Relaxed structures: RbHgGaF6

In RbHgGaF6, every Ga atom was replaced by Al, Sc or In. Each began in the structure of RbHgGaF6, and the atoms and the lattice relaxed within its symmetry.

RbHgGaF6 (P312), relaxed in N12 (VASP):
{"group": "P312", "cell": {"a": 5.724, "c": 5.79}, "sites": [["F", "6l", 0.2812, 0.0173, 0.6865], ["Ga", "1b", 0, 0, 0.5], ["Hg", "1f", "2/3", "1/3", 0.5], ["Rb", "1c", "1/3", "2/3", 0]]}

RbHgGaF6 (P312), relaxed in HISS+SOC (our DFT code):
{"group": "P312", "cell": {"a": 5.715, "c": 5.835}, "sites": [["F", "6l", 0.282, 0.0187, 0.6839], ["Ga", "1b", 0, 0, 0.5], ["Hg", "1f", "2/3", "1/3", 0.5], ["Rb", "1c", "1/3", "2/3", 0]]}

RbHgAlF6 (P312), relaxed in PBEsol (our DFT code):
{"group": "P312", "cell": {"a": 5.628, "c": 5.761}, "sites": [["Al", "1b", 0, 0, 0.5], ["F", "6l", 0.2713, 0.0125, 0.6826], ["Hg", "1f", "2/3", "1/3", 0.5], ["Rb", "1c", "1/3", "2/3", 0]]}

RbHgAlF6 (P312), relaxed in N12 (VASP):
{"group": "P312", "cell": {"a": 5.633, "c": 5.74}, "sites": [["Al", "1b", 0, 0, 0.5], ["F", "6l", 0.2692, 0.0128, 0.6804], ["Hg", "1f", "2/3", "1/3", 0.5], ["Rb", "1c", "1/3", "2/3", 0]]}

RbHgAlF6 (P312), relaxed in HISS+SOC (our DFT code):
{"group": "P312", "cell": {"a": 5.629, "c": 5.796}, "sites": [["Al", "1b", 0, 0, 0.5], ["F", "6l", 0.2713, 0.0143, 0.6786], ["Hg", "1f", "2/3", "1/3", 0.5], ["Rb", "1c", "1/3", "2/3", 0]]}

RbHgScF6 (P312), relaxed in N12 (VASP):
{"group": "P312", "cell": {"a": 5.9, "c": 5.755}, "sites": [["F", "6l", 0.2967, 0.0278, 0.6943], ["Hg", "1f", "2/3", "1/3", 0.5], ["Rb", "1c", "1/3", "2/3", 0], ["Sc", "1b", 0, 0, 0.5]]}

RbHgScF6 (P312), relaxed in HISS+SOC (our DFT code):
{"group": "P312", "cell": {"a": 5.909, "c": 5.793}, "sites": [["F", "6l", 0.2992, 0.0292, 0.6925], ["Hg", "1f", "2/3", "1/3", 0.5], ["Rb", "1c", "1/3", "2/3", 0], ["Sc", "1b", 0, 0, 0.5]]}

RbHgInF6 (P312), relaxed in PBEsol (our DFT code):
{"group": "P312", "cell": {"a": 5.928, "c": 5.829}, "sites": [["F", "6l", 0.306, 0.0266, 0.6993], ["Hg", "1f", "2/3", "1/3", 0.5], ["In", "1b", 0, 0, 0.5], ["Rb", "1c", "1/3", "2/3", 0]]}

RbHgInF6 (P312), relaxed in r2SCAN (our DFT code):
{"group": "P312", "cell": {"a": 5.944, "c": 5.794}, "sites": [["F", "6l", 0.3051, 0.0267, 0.6991], ["Hg", "1f", "2/3", "1/3", 0.5], ["In", "1b", 0, 0, 0.5], ["Rb", "1c", "1/3", "2/3", 0]]}

RbHgInF6 (P312), relaxed in N12 (VASP):
{"group": "P312", "cell": {"a": 5.949, "c": 5.807}, "sites": [["F", "6l", 0.3046, 0.0267, 0.6969], ["Hg", "1f", "2/3", "1/3", 0.5], ["In", "1b", 0, 0, 0.5], ["Rb", "1c", "1/3", "2/3", 0]]}

RbHgInF6 (P312), relaxed in HISS+SOC (our DFT code):
{"group": "P312", "cell": {"a": 5.951, "c": 5.826}, "sites": [["F", "6l", 0.3054, 0.029, 0.6947], ["Hg", "1f", "2/3", "1/3", 0.5], ["In", "1b", 0, 0, 0.5], ["Rb", "1c", "1/3", "2/3", 0]]}

RbHgAlF6 (P312), held on the lattice of RbHgGaF6, relaxed in HSE06 (our DFT code):
{"group": "P312", "cell": {"a": 5.74, "c": 5.872}, "sites": [["Al", "1b", 0, 0, 0.5], ["F", "6l", 0.2704, 0.0173, 0.6765], ["Hg", "1f", "2/3", "1/3", 0.5], ["Rb", "1c", "1/3", "2/3", 0]]}

RbHgAlF6 (P312), held on the lattice of RbHgGaF6, relaxed in PBEsol (our DFT code):
{"group": "P312", "cell": {"a": 5.708, "c": 5.814}, "sites": [["Al", "1b", 0, 0, 0.5], ["F", "6l", 0.2712, 0.0157, 0.68], ["Hg", "1f", "2/3", "1/3", 0.5], ["Rb", "1c", "1/3", "2/3", 0]]}

RbHgAlF6 (P312), held on the lattice of RbHgGaF6, relaxed in r2SCAN (our DFT code):
{"group": "P312", "cell": {"a": 5.71, "c": 5.803}, "sites": [["Al", "1b", 0, 0, 0.5], ["F", "6l", 0.2699, 0.0149, 0.6791], ["Hg", "1f", "2/3", "1/3", 0.5], ["Rb", "1c", "1/3", "2/3", 0]]}

RbHgAlF6 (P312), held on the lattice of RbHgGaF6, relaxed in N12 (VASP):
{"group": "P312", "cell": {"a": 5.724, "c": 5.791}, "sites": [["Al", "1b", 0, 0, 0.5], ["F", "6l", 0.2688, 0.0163, 0.6779], ["Hg", "1f", "2/3", "1/3", 0.5], ["Rb", "1c", "1/3", "2/3", 0]]}

RbHgAlF6 (P312), held on the lattice of RbHgGaF6, relaxed in HISS+SOC (our DFT code):
{"group": "P312", "cell": {"a": 5.715, "c": 5.834}, "sites": [["Al", "1b", 0, 0, 0.5], ["F", "6l", 0.2712, 0.0177, 0.6764], ["Hg", "1f", "2/3", "1/3", 0.5], ["Rb", "1c", "1/3", "2/3", 0]]}
